Relaxed structures: Mn3Pb

In Mn3Pb, every Pb atom was replaced by Sn or Pt. Each began in the structure of Mn3Pb, and the atoms and the lattice relaxed within its symmetry.

Mn3Pb (P63/mmc), spin-polarized, relaxed in r2SCAN+rVV10:
{"group": "P6_3/mmc", "cell": {"a": 5.936, "c": 4.651}, "sites": [["Mn", "6h", 0.1576, 0.3153, 0.25], ["Pb", "2d", "1/3", "2/3", 0.75]]}

Mn3Pb (P63/mmc), spin-polarized, relaxed in HSE12s:
{"group": "P6_3/mmc", "cell": {"a": 6.206, "c": 5.143}, "sites": [["Mn", "6h", 0.1616, 0.3233, 0.25], ["Pb", "2d", "1/3", "2/3", 0.75]]}

Mn3Pb (P63/mmc), spin-polarized, relaxed in HSE06:
{"group": "P6_3/mmc", "cell": {"a": 6.175, "c": 4.784}, "sites": [["Mn", "6h", 0.1575, 0.315, 0.25], ["Pb", "2d", "1/3", "2/3", 0.75]]}

Mn3Pt (P63/mmc), relaxed in r2SCAN+rVV10 (doubtful: a missing or small moment may come from starting with too little spin, or none):
{"group": "P6_3/mmc", "cell": {"a": 5.16, "c": 4.005}, "sites": [["Mn", "6h", 0.1507, 0.3015, 0.25], ["Pt", "2d", "1/3", "2/3", 0.75]]}

Mn3Pt (P63/mmc), relaxed in HSE12s (doubtful: a missing or small moment may come from starting with too little spin, or none):
{"group": "P6_3/mmc", "cell": {"a": 5.146, "c": 3.998}, "sites": [["Mn", "6h", 0.1462, 0.2924, 0.25], ["Pt", "2d", "1/3", "2/3", 0.75]]}

Mn3Pt (P63/mmc), relaxed in HSE06 (doubtful: a missing or small moment may come from starting with too little spin, or none):
{"group": "P6_3/mmc", "cell": {"a": 5.146, "c": 3.988}, "sites": [["Mn", "6h", 0.1481, 0.2962, 0.25], ["Pt", "2d", "1/3", "2/3", 0.75]]}

Mn3Pt (P63/mmc), held on the lattice of Mn3Pb, spin-polarized, relaxed in r2SCAN:
{"group": "P6_3/mmc", "cell": {"a": 5.999, "c": 4.67}, "sites": [["Mn", "6h", 0.1725, 0.345, 0.25], ["Pt", "2d", "1/3", "2/3", 0.75]]}

Mn3Pt (P63/mmc), held on the lattice of Mn3Pb, spin-polarized, relaxed in PBEsol (doubtful: the cells may be in different spin or electronic states, so their differences needn't come from the stated change):
{"group": "P6_3/mmc", "cell": {"a": 5.514, "c": 4.264}, "sites": [["Mn", "6h", 0.1693, 0.3386, 0.25], ["Pt", "2d", "1/3", "2/3", 0.75]]}

Mn3Pt (P63/mmc), held on the lattice of Mn3Pb, spin-polarized, relaxed in r2SCAN+rVV10:
{"group": "P6_3/mmc", "cell": {"a": 5.938, "c": 4.649}, "sites": [["Mn", "6h", 0.172, 0.3441, 0.25], ["Pt", "2d", "1/3", "2/3", 0.75]]}

Mn3Pt (P63/mmc), held on the lattice of Mn3Pb, spin-polarized, relaxed in HSE06:
{"group": "P6_3/mmc", "cell": {"a": 6.175, "c": 4.784}, "sites": [["Mn", "6h", 0.1725, 0.345, 0.25], ["Pt", "2d", "1/3", "2/3", 0.75]]}
